Relaxed structures: In2Ga2S3Te

In In2Ga2S3Te, every In atom was replaced by Cu, Ag or Tl. Each began in the structure of In2Ga2S3Te, and the atoms and the lattice relaxed within its symmetry.

In2Ga2S3Te (P3m1), relaxed in LDA (VASP):
{"group": "P3m1", "cell": {"a": 3.806, "c": 15.891}, "sites": [["Ga", "1a", 0, 0, 0.6698], ["Ga", "1c", "2/3", "1/3", 0.3236], ["In", "1a", 0, 0, 0.8327], ["In", "1c", "2/3", "1/3", 0.1617], ["S", "1a", 0, 0, 0.087], ["S", "1c", "2/3", "1/3", 0.6089], ["S", "1c", "2/3", "1/3", 0.9067], ["Te", "1a", 0, 0, 0.4095]]}

In2Ga2S3Te (P3m1), relaxed in HSE06+D3(BJ) (our DFT code):
{"group": "P3m1", "cell": {"a": 3.819, "c": 15.895}, "sites": [["Ga", "1a", 0, 0, 0.6686], ["Ga", "1c", "2/3", "1/3", 0.3246], ["In", "1a", 0, 0, 0.8329], ["In", "1c", "2/3", "1/3", 0.1615], ["S", "1a", 0, 0, 0.0878], ["S", "1c", "2/3", "1/3", 0.6085], ["S", "1c", "2/3", "1/3", 0.9059], ["Te", "1a", 0, 0, 0.4101]]}

Cu2Ga2S3Te (P3m1), unstable to distortion according to a learned potential, relaxed in rVV10 (our DFT code):
{"group": "P3m1", "cell": {"a": 3.982, "c": 12.742}, "sites": [["Cu", "1a", 0, 0, 0.9036], ["Cu", "1c", "2/3", "1/3", 0.0887], ["Ga", "1a", 0, 0, 0.7097], ["Ga", "1c", "2/3", "1/3", 0.2803], ["S", "1a", 0, 0, 0.0962], ["S", "1c", "2/3", "1/3", 0.6327], ["S", "1c", "2/3", "1/3", 0.9004], ["Te", "1a", 0, 0, 0.3883]]}

Cu2Ga2S3Te (P3m1), unstable to distortion according to a learned potential, relaxed in LDA (VASP):
{"group": "P3m1", "cell": {"a": 3.853, "c": 12.302}, "sites": [["Cu", "1a", 0, 0, 0.9069], ["Cu", "1c", "2/3", "1/3", 0.085], ["Ga", "1a", 0, 0, 0.7126], ["Ga", "1c", "2/3", "1/3", 0.2773], ["S", "1a", 0, 0, 0.0998], ["S", "1c", "2/3", "1/3", 0.6333], ["S", "1c", "2/3", "1/3", 0.8967], ["Te", "1a", 0, 0, 0.3884]]}

Cu2Ga2S3Te (P3m1), unstable to distortion according to a learned potential, relaxed in HSE06+D3(BJ) (our DFT code):
{"group": "P3m1", "cell": {"a": 3.836, "c": 12.324}, "sites": [["Cu", "1a", 0, 0, 0.914], ["Cu", "1c", "2/3", "1/3", 0.0781], ["Ga", "1a", 0, 0, 0.717], ["Ga", "1c", "2/3", "1/3", 0.273], ["S", "1a", 0, 0, 0.1089], ["S", "1c", "2/3", "1/3", 0.6344], ["S", "1c", "2/3", "1/3", 0.8887], ["Te", "1a", 0, 0, 0.386]]}

Ag2Ga2S3Te (P3m1), unstable to distortion according to a learned potential, relaxed in rVV10 (our DFT code):
{"group": "P3m1", "cell": {"a": 4.244, "c": 12.713}, "sites": [["Ag", "1a", 0, 0, 0.8952], ["Ag", "1c", "2/3", "1/3", 0.0964], ["Ga", "1a", 0, 0, 0.6887], ["Ga", "1c", "2/3", "1/3", 0.2984], ["S", "1a", 0, 0, 0.1082], ["S", "1c", "2/3", "1/3", 0.625], ["S", "1c", "2/3", "1/3", 0.8919], ["Te", "1a", 0, 0, 0.3963]]}

Ag2Ga2S3Te (P3m1), unstable to distortion according to a learned potential, relaxed in LDA (VASP):
{"group": "P3m1", "cell": {"a": 4.112, "c": 12.165}, "sites": [["Ag", "1a", 0, 0, 0.897], ["Ag", "1c", "2/3", "1/3", 0.0942], ["Ga", "1a", 0, 0, 0.6891], ["Ga", "1c", "2/3", "1/3", 0.2981], ["S", "1a", 0, 0, 0.1105], ["S", "1c", "2/3", "1/3", 0.6248], ["S", "1c", "2/3", "1/3", 0.888], ["Te", "1a", 0, 0, 0.3985]]}

Ag2Ga2S3Te (P3m1), unstable to distortion according to a learned potential, relaxed in HSE06+D3(BJ) (our DFT code):
{"group": "P3m1", "cell": {"a": 4.09, "c": 12.261}, "sites": [["Ag", "1a", 0, 0, 0.9049], ["Ag", "1c", "2/3", "1/3", 0.0864], ["Ga", "1a", 0, 0, 0.6952], ["Ga", "1c", "2/3", "1/3", 0.2921], ["S", "1a", 0, 0, 0.1216], ["S", "1c", "2/3", "1/3", 0.6261], ["S", "1c", "2/3", "1/3", 0.8797], ["Te", "1a", 0, 0, 0.3941]]}

Tl2Ga2S3Te (P3m1), relaxed in rVV10 (our DFT code):
{"group": "P3m1", "cell": {"a": 4.0, "c": 16.224}, "sites": [["Ga", "1a", 0, 0, 0.6661], ["Ga", "1c", "2/3", "1/3", 0.3271], ["S", "1a", 0, 0, 0.0828], ["S", "1c", "2/3", "1/3", 0.6092], ["S", "1c", "2/3", "1/3", 0.9105], ["Te", "1a", 0, 0, 0.4101], ["Tl", "1a", 0, 0, 0.8324], ["Tl", "1c", "2/3", "1/3", 0.1617]]}

Tl2Ga2S3Te (P3m1), relaxed in LDA (VASP):
{"group": "P3m1", "cell": {"a": 3.857, "c": 15.838}, "sites": [["Ga", "1a", 0, 0, 0.6673], ["Ga", "1c", "2/3", "1/3", 0.3261], ["S", "1a", 0, 0, 0.0827], ["S", "1c", "2/3", "1/3", 0.6086], ["S", "1c", "2/3", "1/3", 0.9107], ["Te", "1a", 0, 0, 0.4105], ["Tl", "1a", 0, 0, 0.8312], ["Tl", "1c", "2/3", "1/3", 0.1629]]}

Tl2Ga2S3Te (P3m1), relaxed in HSE06+D3(BJ) (our DFT code):
{"group": "P3m1", "cell": {"a": 3.857, "c": 15.886}, "sites": [["Ga", "1a", 0, 0, 0.6665], ["Ga", "1c", "2/3", "1/3", 0.3268], ["S", "1a", 0, 0, 0.0848], ["S", "1c", "2/3", "1/3", 0.6081], ["S", "1c", "2/3", "1/3", 0.9087], ["Te", "1a", 0, 0, 0.411], ["Tl", "1a", 0, 0, 0.8305], ["Tl", "1c", "2/3", "1/3", 0.1636]]}

Ag2Ga2S3Te (P3m1), held on the lattice of In2Ga2S3Te, relaxed in r2SCAN+D3(BJ) (our DFT code):
{"group": "P3m1", "cell": {"a": 3.855, "c": 16.293}, "sites": [["Ag", "1a", 0, 0, 0.8764], ["Ag", "1c", "2/3", "1/3", 0.1179], ["Ga", "1a", 0, 0, 0.7231], ["Ga", "1c", "2/3", "1/3", 0.2711], ["S", "1a", 0, 0, 0.0805], ["S", "1c", "2/3", "1/3", 0.6636], ["S", "1c", "2/3", "1/3", 0.9128], ["Te", "1a", 0, 0, 0.3545]]}

Ag2Ga2S3Te (P3m1), held on the lattice of In2Ga2S3Te, relaxed in rVV10 (our DFT code):
{"group": "P3m1", "cell": {"a": 3.938, "c": 16.235}, "sites": [["Ag", "1a", 0, 0, 0.8728], ["Ag", "1c", "2/3", "1/3", 0.1217], ["Ga", "1a", 0, 0, 0.7139], ["Ga", "1c", "2/3", "1/3", 0.28], ["S", "1a", 0, 0, 0.0818], ["S", "1c", "2/3", "1/3", 0.653], ["S", "1c", "2/3", "1/3", 0.9102], ["Te", "1a", 0, 0, 0.3667]]}

Ag2Ga2S3Te (P3m1), held on the lattice of In2Ga2S3Te, relaxed in LDA (VASP):
{"group": "P3m1", "cell": {"a": 3.808, "c": 15.88}, "sites": [["Ag", "1a", 0, 0, 0.8782], ["Ag", "1c", "2/3", "1/3", 0.1161], ["Ga", "1a", 0, 0, 0.7228], ["Ga", "1c", "2/3", "1/3", 0.2711], ["S", "1a", 0, 0, 0.0757], ["S", "1c", "2/3", "1/3", 0.6616], ["S", "1c", "2/3", "1/3", 0.9157], ["Te", "1a", 0, 0, 0.3588]]}

Ag2Ga2S3Te (P3m1), held on the lattice of In2Ga2S3Te, relaxed in HSE06+D3(BJ) (our DFT code):
{"group": "P3m1", "cell": {"a": 3.82, "c": 15.894}, "sites": [["Ag", "1a", 0, 0, 0.8765], ["Ag", "1c", "2/3", "1/3", 0.1177], ["Ga", "1a", 0, 0, 0.7205], ["Ga", "1c", "2/3", "1/3", 0.2738], ["S", "1a", 0, 0, 0.0811], ["S", "1c", "2/3", "1/3", 0.6591], ["S", "1c", "2/3", "1/3", 0.9114], ["Te", "1a", 0, 0, 0.36]]}
